Relaxed structures: Nb2Ti6Si7Ge

Shear strain was applied to Nb2Ti6Si7Ge between [100] and [010]. The strain is the decrease of the right angle between them, in hundredths of a radian. Indices refer to the conventional cell of the ordered crystal (Pmmm). Only the atoms relaxed in the strained cells.

Nb2Ti6Si7Ge (Pmmm), relaxed in PBEsol (GPAW):
{"group": "Pmmm", "cell": {"a": 3.578, "b": 4.336, "c": 15.142}, "sites": [["Ge", "1d", 0.5, 0, 0.5], ["Nb", "2q", 0, 0, 0.3693], ["Si", "1b", 0.5, 0, 0], ["Si", "1e", 0, 0.5, 0], ["Si", "1g", 0, 0.5, 0.5], ["Si", "2r", 0, 0.5, 0.2473], ["Si", "2s", 0.5, 0, 0.2449], ["Ti", "2q", 0, 0, 0.1248], ["Ti", "2t", 0.5, 0.5, 0.1223], ["Ti", "2t", 0.5, 0.5, 0.3739]]}

Nb2Ti6Si7Ge (Pmmm), +0.75% shear strain between [100] and [010], relaxed in r2SCAN (VASP):
{"group": "P2/m", "cell": {"a": 3.604, "b": 15.106, "c": 4.412, "beta": 90.43}, "sites": [["Ge", "1d", 0.5, 0, 0], ["Nb", "2i", 0, 0.1311, 0], ["Si", "1c", 0, 0, 0.5], ["Si", "1e", 0.5, 0.5, 0], ["Si", "1f", 0, 0.5, 0.5], ["Si", "2j", 0.5, 0.2549, 0], ["Si", "2k", 0, 0.2526, 0.5], ["Ti", "2i", 0, 0.3744, 0], ["Ti", "2l", 0.5, 0.1263, 0.5], ["Ti", "2l", 0.5, 0.3776, 0.5]]}

Nb2Ti6Si7Ge (Pmmm), +0.75% shear strain between [100] and [010], relaxed in PBEsol (GPAW):
{"group": "P2/m", "cell": {"a": 3.579, "b": 15.142, "c": 4.336, "beta": 90.43}, "sites": [["Ge", "1d", 0.5, 0, 0], ["Nb", "2i", 0, 0.1307, 0], ["Si", "1c", 0, 0, 0.5], ["Si", "1e", 0.5, 0.5, 0], ["Si", "1f", 0, 0.5, 0.5], ["Si", "2j", 0.5, 0.2551, 0], ["Si", "2k", 0, 0.2527, 0.5], ["Ti", "2i", 0, 0.3752, 0], ["Ti", "2l", 0.5, 0.1261, 0.5], ["Ti", "2l", 0.5, 0.3777, 0.5]]}

Nb2Ti6Si7Ge (Pmmm), +1.5% shear strain between [100] and [010], relaxed in r2SCAN (VASP):
{"group": "P2/m", "cell": {"a": 3.604, "b": 15.106, "c": 4.412, "beta": 90.86}, "sites": [["Ge", "1d", 0.5, 0, 0], ["Nb", "2i", 0, 0.1311, 0], ["Si", "1c", 0, 0, 0.5], ["Si", "1e", 0.5, 0.5, 0], ["Si", "1f", 0, 0.5, 0.5], ["Si", "2j", 0.5, 0.2549, 0], ["Si", "2k", 0, 0.2526, 0.5], ["Ti", "2i", 0, 0.3744, 0], ["Ti", "2l", 0.5, 0.1262, 0.5], ["Ti", "2l", 0.5, 0.3776, 0.5]]}

Nb2Ti6Si7Ge (Pmmm), +1.5% shear strain between [100] and [010], relaxed in PBEsol (GPAW):
{"group": "P2/m", "cell": {"a": 3.579, "b": 15.142, "c": 4.336, "beta": 90.86}, "sites": [["Ge", "1d", 0.5, 0, 0], ["Nb", "2i", 0, 0.1307, 0], ["Si", "1c", 0, 0, 0.5], ["Si", "1e", 0.5, 0.5, 0], ["Si", "1f", 0, 0.5, 0.5], ["Si", "2j", 0.5, 0.2551, 0], ["Si", "2k", 0, 0.2527, 0.5], ["Ti", "2i", 0, 0.3752, 0], ["Ti", "2l", 0.5, 0.1261, 0.5], ["Ti", "2l", 0.5, 0.3777, 0.5]]}

Nb2Ti6Si7Ge (Pmmm), +2.25% shear strain between [100] and [010], relaxed in r2SCAN (VASP):
{"group": "P2/m", "cell": {"a": 3.605, "b": 15.106, "c": 4.413, "beta": 91.29}, "sites": [["Ge", "1d", 0.5, 0, 0], ["Nb", "2i", 0, 0.1311, 0], ["Si", "1c", 0, 0, 0.5], ["Si", "1e", 0.5, 0.5, 0], ["Si", "1f", 0, 0.5, 0.5], ["Si", "2j", 0.5, 0.2549, 0], ["Si", "2k", 0, 0.2526, 0.5], ["Ti", "2i", 0, 0.3744, 0], ["Ti", "2l", 0.5, 0.1262, 0.5], ["Ti", "2l", 0.5, 0.3776, 0.5]]}

Nb2Ti6Si7Ge (Pmmm), +2.25% shear strain between [100] and [010], relaxed in PBEsol (GPAW):
{"group": "P2/m", "cell": {"a": 3.579, "b": 15.142, "c": 4.336, "beta": 91.29}, "sites": [["Ge", "1d", 0.5, 0, 0], ["Nb", "2i", 0, 0.1307, 0], ["Si", "1c", 0, 0, 0.5], ["Si", "1e", 0.5, 0.5, 0], ["Si", "1f", 0, 0.5, 0.5], ["Si", "2j", 0.5, 0.2551, 0], ["Si", "2k", 0, 0.2527, 0.5], ["Ti", "2i", 0, 0.3752, 0], ["Ti", "2l", 0.5, 0.1261, 0.5], ["Ti", "2l", 0.5, 0.3777, 0.5]]}
